Crystal record: Fe5Rh (C2/m)

The starting structure is a calculated one from the Alexandria database (agm003203730).

We optimised the atoms and lattice with plane-wave r2SCAN in our DFT code, keeping the symmetry. We then ran the hybrid HSE06 (our DFT code) on the result. For comparison we relaxed it with PBEsol (our DFT code) and the machine-learned potential MACE-MPA-0.

Computing times, on virtual CPUs of a shared AMD EPYC server
Method | k-points | One run
r2SCAN (our DFT code) | 13×13×7 | 2.7 min on 4 CPUs
r2SCAN (VASP) | 13×13×7 | not given
PBEsol (our DFT code) | 13×13×7 | 2.4 min on 2 CPUs
MGGAC (VASP) | 13×13×7 | not given
r2SCAN+rVV10 (our DFT code) | 13×13×7 | 83 s on 2 CPUs
HSE06 (our DFT code) | 12×12×7 | 2 min on 16 CPUs
MACE-MPA-0 | n/a | under 1 s on 1 CPU
PBEsol+DMFT (w2dynamics) | 12×12×6 | not given
One run is the wall time to compute the 6-atom cell from scratch, at fixed geometry with those k-points, plus any analysis of its bands, orbitals and charges, which differs between methods. DMFT's k-points and times are for primitive cells, which can have fewer atoms, and one run covers its bands and all the iterations of its loop.

r2SCAN tends to overstate a metal's moments. HSE06 tends to make a metal's bands too wide and its moments too large, so a GGA is often nearer to measurement. The density of states is a broadened average over interpolated bands, and can be 20% or more from the value at the Fermi level itself. Bulk Fe5Rh was computed with parallel spins. At its relaxed geometry under PBEsol, the lower of two antiparallel starts ends about 40 meV per magnetic atom higher, and no other order was tried.

data_Fe5Rh
_symmetry_space_group_name_H-M 'C2/m'
_symmetry_Int_Tables_number 12
_cell_length_a 9.223
_cell_length_b 2.902
_cell_length_c 5.809
_cell_angle_alpha 90
_cell_angle_beta 108.49
_cell_angle_gamma 90
loop_
_atom_site_label
_atom_site_fract_x
_atom_site_fract_y
_atom_site_fract_z
Fe1 0 0 0
Fe2 0.6684 0 0.3283
Fe3 0.332 0 0.1607
Rh1 0 0 0.5

At 0 K, PBEsol finds no imaginary vibration at the zone centre.

Property | r2SCAN | HSE06 | PBEsol | MACE-MPA-0
Formation energy (eV/atom) | −0.110 | n/a | 0.016 | −0.010
Spin moment per atom (μB) | 2.46 | 2.58 | 2.21 | n/a
Volume per atom (Å³) | 12.29 | n/a | 11.69 | 12.50
Bulk modulus (GPa) | n/a | n/a | 192 | 188
Density of states at E_F (states/eV per atom) | 0.48 | 0.37 | 0.88 | n/a
Shear modulus (GPa) | n/a | n/a | 90 | 83
Debye temperature from elasticity (K) | n/a | n/a | 461 | 450
Highest phonon at Γ (cm⁻¹) | n/a | n/a | 313 | 256

It has no band gap in r2SCAN, and the states at the Fermi level are mainly Fe d. It has none in HSE06 either. Dynamical mean-field theory (PBEsol+DMFT in w2dynamics; U = 6.6 eV and J = 0.82 eV on Fe d; U = 4.5 eV and J = 0.67 eV on Rh d) describes the paramagnet at 600 K. Such results depend on U and J. The paramagnet is a bad metal, in which d electrons of Fe scatter too strongly to form quasiparticles, so it has no mass enhancement. It has unscreened d moments of up to 2.3 μB.